Relaxed structures: S

In pure S, every S atom was replaced by O, Se or Te. Each began in the structure of S, and the atoms and the lattice relaxed within its symmetry.

S (C2/c), relaxed in rev-vdW-DF2 (VASP):
{"group": "C2/c", "cell": {"a": 12.664, "b": 10.149, "c": 8.171, "beta": 107.94}, "sites": [["S", "8f", 0.0762, 0.1881, 0.5606], ["S", "8f", 0.0762, 0.4306, 0.2314], ["S", "8f", 0.0764, 0.033, 0.7316], ["S", "8f", 0.1717, 0.4164, 0.8767], ["S", "8f", 0.2108, 0.3014, 0.6945]]}

Se (C2/c), relaxed in rev-vdW-DF2 (VASP):
{"group": "C2/c", "cell": {"a": 13.877, "b": 10.606, "c": 8.611, "beta": 113.19}, "sites": [["Se", "8f", 0.0884, 0.0124, 0.264], ["Se", "8f", 0.093, 0.4008, 0.7912], ["Se", "8f", 0.0937, 0.1794, 0.0758], ["Se", "8f", 0.1534, 0.4084, 0.4491], ["Se", "8f", 0.2277, 0.3102, 0.2723]]}

Te (C2/c), relaxed in rev-vdW-DF2 (VASP):
{"group": "C2/c", "cell": {"a": 16.34, "b": 11.016, "c": 8.672, "beta": 110.33}, "sites": [["Te", "8f", 0.0661, 0.1909, 0.0988], ["Te", "8f", 0.0664, 0.3839, 0.687], ["Te", "8f", 0.0902, 0.0071, 0.8633], ["Te", "8f", 0.2008, 0.4721, 0.4199], ["Te", "8f", 0.2296, 0.3076, 0.1821]]}
